Relaxed structures: KLiNb2O6

In KLiNb2O6, every K atom was replaced by Na or Rb. Each began in the structure of KLiNb2O6, and the atoms and the lattice relaxed within its symmetry.

KLiNb2O6 (R32), unstable to distortion according to a learned potential, relaxed in PBE (VASP):
{"group": "R32", "cell": {"a": 5.536, "c": 13.877}, "sites": [["K", "3b", 0, 0, 0.5], ["Li", "3a", 0, 0, 0], ["Nb", "6c", 0, 0, 0.251], ["O", "9d", 0, 0.5807, 0], ["O", "9e", 0, 0.4699, 0.5]]}

NaLiNb2O6 (R32), unstable to distortion according to a learned potential, relaxed in PBE (VASP):
{"group": "R32", "cell": {"a": 5.392, "c": 13.74}, "sites": [["Li", "3a", 0, 0, 0], ["Na", "3b", 0, 0, 0.5], ["Nb", "6c", 0, 0, 0.251], ["O", "9d", 0, 0.6065, 0], ["O", "9e", 0, 0.426, 0.5]]}

RbLiNb2O6 (R32), unstable to distortion according to a learned potential, relaxed in PBE (VASP):
{"group": "R32", "cell": {"a": 5.618, "c": 13.945}, "sites": [["Li", "3a", 0, 0, 0], ["Nb", "6c", 0, 0, 0.2505], ["O", "9d", 0, 0.5596, 0], ["O", "9e", 0, 0.4837, 0.5], ["Rb", "3b", 0, 0, 0.5]]}

RbLiNb2O6 (R32), held on the lattice of KLiNb2O6, relaxed in PBE (VASP):
{"group": "R32", "cell": {"a": 5.536, "c": 13.877}, "sites": [["Li", "3a", 0, 0, 0], ["Nb", "6c", 0, 0, 0.2511], ["O", "9d", 0, 0.5801, 0], ["O", "9e", 0, 0.4797, 0.5], ["Rb", "3b", 0, 0, 0.5]]}
